Relaxed structures: CrS2

In CrS2, every S atom was replaced by O or Te. Each began in the structure of CrS2, and the atoms and the lattice relaxed within its symmetry.

CrS2 (R3m), relaxed in r2SCAN+rVV10 (VASP):
{"group": "R3m", "cell": {"a": 3.038, "c": 18.245}, "sites": [["Cr", "3a", 0, 0, 0], ["S", "3a", 0, 0, 0.5868], ["S", "3a", 0, 0, 0.7465]]}

CrS2 (R3m), relaxed in rev-vdW-DF2 (VASP):
{"group": "R3m", "cell": {"a": 3.029, "c": 18.084}, "sites": [["Cr", "3a", 0, 0, 0], ["S", "3a", 0, 0, 0.5855], ["S", "3a", 0, 0, 0.7479]]}

CrS2 (R3m), relaxed in LDA (Quantum ESPRESSO):
{"group": "R3m", "cell": {"a": 2.976, "c": 17.71}, "sites": [["Cr", "3a", 0, 0, 0], ["S", "3a", 0, 0, 0.2512], ["S", "3a", 0, 0, 0.4155]]}

CrO2 (R3m), relaxed in r2SCAN+rVV10 (VASP):
{"group": "R3m", "cell": {"a": 2.609, "c": 14.454}, "sites": [["Cr", "3a", 0, 0, 0], ["O", "3a", 0, 0, 0.5869], ["O", "3a", 0, 0, 0.7465]]}

CrO2 (R3m), relaxed in LDA (Quantum ESPRESSO):
{"group": "R3m", "cell": {"a": 2.572, "c": 14.389}, "sites": [["Cr", "3a", 0, 0, 0], ["O", "3a", 0, 0, 0.254], ["O", "3a", 0, 0, 0.4127]]}
